Relaxed structures: PtTiNb2S8

Hydrostatic pressure was applied to PtTiNb2S8. The atoms and the lattice relaxed at each pressure.

PtTiNb2S8 (P3m1), relaxed in r2SCAN+D3(BJ) (VASP):
{"group": "P3m1", "cell": {"a": 3.424, "c": 22.747}, "sites": [["Nb", "1a", 0, 0, 0.005], ["Nb", "1a", 0, 0, 0.7477], ["Pt", "1a", 0, 0, 0.2519], ["S", "1b", "1/3", "2/3", 0.0709], ["S", "1b", "1/3", "2/3", 0.3088], ["S", "1b", "1/3", "2/3", 0.5569], ["S", "1b", "1/3", "2/3", 0.8138], ["S", "1c", "2/3", "1/3", 0.1949], ["S", "1c", "2/3", "1/3", 0.4339], ["S", "1c", "2/3", "1/3", 0.6819], ["S", "1c", "2/3", "1/3", 0.9389], ["Ti", "1a", 0, 0, 0.4953]]}

PtTiNb2S8 (P3m1), relaxed in rev-vdW-DF2 (VASP):
{"group": "P3m1", "cell": {"a": 3.417, "c": 22.595}, "sites": [["Nb", "1a", 0, 0, 0.0052], ["Nb", "1a", 0, 0, 0.7475], ["Pt", "1a", 0, 0, 0.2522], ["S", "1b", "1/3", "2/3", 0.0724], ["S", "1b", "1/3", "2/3", 0.3106], ["S", "1b", "1/3", "2/3", 0.5578], ["S", "1b", "1/3", "2/3", 0.8148], ["S", "1c", "2/3", "1/3", 0.1938], ["S", "1c", "2/3", "1/3", 0.4325], ["S", "1c", "2/3", "1/3", 0.6803], ["S", "1c", "2/3", "1/3", 0.9378], ["Ti", "1a", 0, 0, 0.4951]]}

PtTiNb2S8 (P3m1), at 1.5 GPa, relaxed in r2SCAN+D3(BJ) (VASP):
{"group": "P3m1", "cell": {"a": 3.408, "c": 22.188}, "sites": [["Nb", "1a", 0, 0, 0.0054], ["Nb", "1a", 0, 0, 0.7477], ["Pt", "1a", 0, 0, 0.2519], ["S", "1b", "1/3", "2/3", 0.0731], ["S", "1b", "1/3", "2/3", 0.3105], ["S", "1b", "1/3", "2/3", 0.558], ["S", "1b", "1/3", "2/3", 0.8155], ["S", "1c", "2/3", "1/3", 0.1934], ["S", "1c", "2/3", "1/3", 0.4318], ["S", "1c", "2/3", "1/3", 0.6801], ["S", "1c", "2/3", "1/3", 0.9376], ["Ti", "1a", 0, 0, 0.4949]]}

PtTiNb2S8 (P3m1), at 1.5 GPa, relaxed in rev-vdW-DF2 (VASP):
{"group": "P3m1", "cell": {"a": 3.4, "c": 22.049}, "sites": [["Nb", "1a", 0, 0, 0.0057], ["Nb", "1a", 0, 0, 0.7475], ["Pt", "1a", 0, 0, 0.2523], ["S", "1b", "1/3", "2/3", 0.0747], ["S", "1b", "1/3", "2/3", 0.3122], ["S", "1b", "1/3", "2/3", 0.5588], ["S", "1b", "1/3", "2/3", 0.8167], ["S", "1c", "2/3", "1/3", 0.1922], ["S", "1c", "2/3", "1/3", 0.4303], ["S", "1c", "2/3", "1/3", 0.6786], ["S", "1c", "2/3", "1/3", 0.9365], ["Ti", "1a", 0, 0, 0.4945]]}

PtTiNb2S8 (P3m1), at 3 GPa, relaxed in r2SCAN+D3(BJ) (VASP):
{"group": "P3m1", "cell": {"a": 3.393, "c": 21.794}, "sites": [["Nb", "1a", 0, 0, 0.0058], ["Nb", "1a", 0, 0, 0.7477], ["Pt", "1a", 0, 0, 0.252], ["S", "1b", "1/3", "2/3", 0.0748], ["S", "1b", "1/3", "2/3", 0.3117], ["S", "1b", "1/3", "2/3", 0.5587], ["S", "1b", "1/3", "2/3", 0.8168], ["S", "1c", "2/3", "1/3", 0.1923], ["S", "1c", "2/3", "1/3", 0.4302], ["S", "1c", "2/3", "1/3", 0.6788], ["S", "1c", "2/3", "1/3", 0.9367], ["Ti", "1a", 0, 0, 0.4945]]}

PtTiNb2S8 (P3m1), at 3 GPa, relaxed in rev-vdW-DF2 (VASP):
{"group": "P3m1", "cell": {"a": 3.385, "c": 21.673}, "sites": [["Nb", "1a", 0, 0, 0.006], ["Nb", "1a", 0, 0, 0.7475], ["Pt", "1a", 0, 0, 0.2523], ["S", "1b", "1/3", "2/3", 0.0764], ["S", "1b", "1/3", "2/3", 0.3135], ["S", "1b", "1/3", "2/3", 0.5595], ["S", "1b", "1/3", "2/3", 0.818], ["S", "1c", "2/3", "1/3", 0.1911], ["S", "1c", "2/3", "1/3", 0.4287], ["S", "1c", "2/3", "1/3", 0.6773], ["S", "1c", "2/3", "1/3", 0.9356], ["Ti", "1a", 0, 0, 0.4941]]}

PtTiNb2S8 (P3m1), at 4.5 GPa, relaxed in r2SCAN+D3(BJ) (VASP):
{"group": "P3m1", "cell": {"a": 3.379, "c": 21.491}, "sites": [["Nb", "1a", 0, 0, 0.006], ["Nb", "1a", 0, 0, 0.7477], ["Pt", "1a", 0, 0, 0.252], ["S", "1b", "1/3", "2/3", 0.076], ["S", "1b", "1/3", "2/3", 0.3127], ["S", "1b", "1/3", "2/3", 0.5594], ["S", "1b", "1/3", "2/3", 0.8179], ["S", "1c", "2/3", "1/3", 0.1914], ["S", "1c", "2/3", "1/3", 0.429], ["S", "1c", "2/3", "1/3", 0.6778], ["S", "1c", "2/3", "1/3", 0.9359], ["Ti", "1a", 0, 0, 0.4942]]}

PtTiNb2S8 (P3m1), at 4.5 GPa, relaxed in rev-vdW-DF2 (VASP):
{"group": "P3m1", "cell": {"a": 3.37, "c": 21.381}, "sites": [["Nb", "1a", 0, 0, 0.0062], ["Nb", "1a", 0, 0, 0.7475], ["Pt", "1a", 0, 0, 0.2524], ["S", "1b", "1/3", "2/3", 0.0777], ["S", "1b", "1/3", "2/3", 0.3146], ["S", "1b", "1/3", "2/3", 0.5602], ["S", "1b", "1/3", "2/3", 0.819], ["S", "1c", "2/3", "1/3", 0.1901], ["S", "1c", "2/3", "1/3", 0.4274], ["S", "1c", "2/3", "1/3", 0.6762], ["S", "1c", "2/3", "1/3", 0.9347], ["Ti", "1a", 0, 0, 0.4939]]}
